Orthorhombic SrTlMnO4 from first principles

The starting structure is that of SrTlVO4 (P212121), with V replaced by Mn.

Method
VASP relaxed the atoms and the lattice in PBE+U, with PBE PAW potentials (O, Mn_pv, Sr_sv, Tl_d), a 520 eV cutoff, Gaussian smearing of 0.05 eV, U = 3.9 eV on Mn d and 4×3×2 k-points along the computed cell's own vectors. r2SCAN was run once at that geometry, with no U, from the same starting spins. The spins are collinear and spin–orbit coupling is left out, so no moment has an orbital part. An atom's moment is the part within a sphere round it, so the atoms' moments needn't add up to the cell's. In a test, such moments on V to Ni lay typically 0.2 to 0.4 μB from measured ordered moments. In a test, a search of spin orders like the one below ended with antiparallel spins for three in four known antiferromagnets, and with parallel ones for seven in eight ferromagnets.

Computing times, on virtual CPUs of a shared Intel Xeon server
Method | k-points | Work | Runs | Total CPU time
PBE+U (VASP) | 4×3×2 | 1 cell of 28 atoms, relaxed | 4 | 2.6 h
r2SCAN (VASP) | 4×3×2 | 1 cell of 28 atoms, fixed geometry | 1 | 79 min
A total includes any relaxation, mostly from another method's geometry, and further runs for band edges, spin states, other properties or references, whose cells and meshes can differ.

The PBE+U formation energy is against the pure elements, each relaxed by the same method but with no U on Mn. It includes the fitted corrections of Wang et al. (2021) that the Materials Project uses: −0.687 eV for each O and −1.668 eV for each Mn. In a test on known compounds, such values lay typically 0.05 eV per atom from measured enthalpies, and over 0.18 in one case of ten. It doesn't show whether the crystal is stable against other compounds.

Results
Property | Method and value
Net spin moment of the 28-atom cell | PBE+U gives 8.00 μB, r2SCAN gives 8.01 μB
Formation energy | PBE+U gives −1.984 eV/atom
Volume | PBE+U gives 16.29 Å³ per atom

In PBE+U the state given has parallel spins, and a gap at the computed k-points. Its spins started with sizes of 5 μB on Mn. The crystal was first relaxed from a start with parallel spins, and two other patterns of signs were then tried at that geometry. The first state is the one given. The nearest other had antiparallel spins that cancel, and lay within 1 meV per atom of Mn of it, above or below. So small a difference leaves the true order open. The relaxation kept the symmetry of the atoms and their starting spins. Any distortions of under 0.02 Å were then averaged out.

Structure
The crystal is orthorhombic (P212121). Its 28-atom cell in JSON:
{"lattice_angstrom": [[5.9063, 0.0, 0.0], [0.0, 7.653, 0.0], [0.0, 0.0, 10.0917]], "species": ["O", "O", "O", "O", "O", "O", "O", "O", "O", "O", "O", "O", "O", "O", "O", "O", "Mn", "Mn", "Mn", "Mn", "Sr", "Sr", "Sr", "Sr", "Tl", "Tl", "Tl", "Tl"], "fractional": [[0.2336, 0.4954, 0.1658], [0.4984, 0.0534, 0.0749], [0.7489, 0.5477, 0.6684], [0.9984, 0.4466, 0.9251], [0.2511, 0.0477, 0.8316], [0.7336, 0.0046, 0.8342], [0.2664, 0.5046, 0.6658], [0.2489, 0.9523, 0.3316], [0.4228, 0.7531, 0.9371], [0.9228, 0.7469, 0.0629], [0.7664, 0.9954, 0.3342], [0.5016, 0.5534, 0.4251], [0.7511, 0.4523, 0.1684], [0.0016, 0.9466, 0.5749], [0.0772, 0.2469, 0.4371], [0.5772, 0.2531, 0.5629], [0.5175, 0.4706, 0.5836], [0.4825, 0.9706, 0.9164], [0.0175, 0.0294, 0.4164], [0.9825, 0.5294, 0.0836], [0.9773, 0.2488, 0.6998], [0.0227, 0.7488, 0.8002], [0.5227, 0.7512, 0.1998], [0.4773, 0.2512, 0.3002], [0.4807, 0.4158, 0.9224], [0.9807, 0.0842, 0.0776], [0.5193, 0.9158, 0.5776], [0.0193, 0.5842, 0.4224]]}

Spin moments in μB, in the same order of atoms:
PBE+U: −0.02 −0.01 −0.01 −0.01 −0.01 −0.02 −0.02 −0.01 0.00 0.00 −0.02 −0.01 −0.01 −0.01 0.00 0.00 1.95 1.95 1.95 1.95 0.00 0.00 0.00 0.00 0.00 0.00 0.00 0.00
r2SCAN: 0.02 0.04 0.04 0.04 0.04 0.02 0.02 0.04 0.06 0.06 0.02 0.04 0.04 0.04 0.06 0.06 1.73 1.73 1.73 1.73 0.00 0.00 0.00 0.00 0.00 0.00 0.00 0.00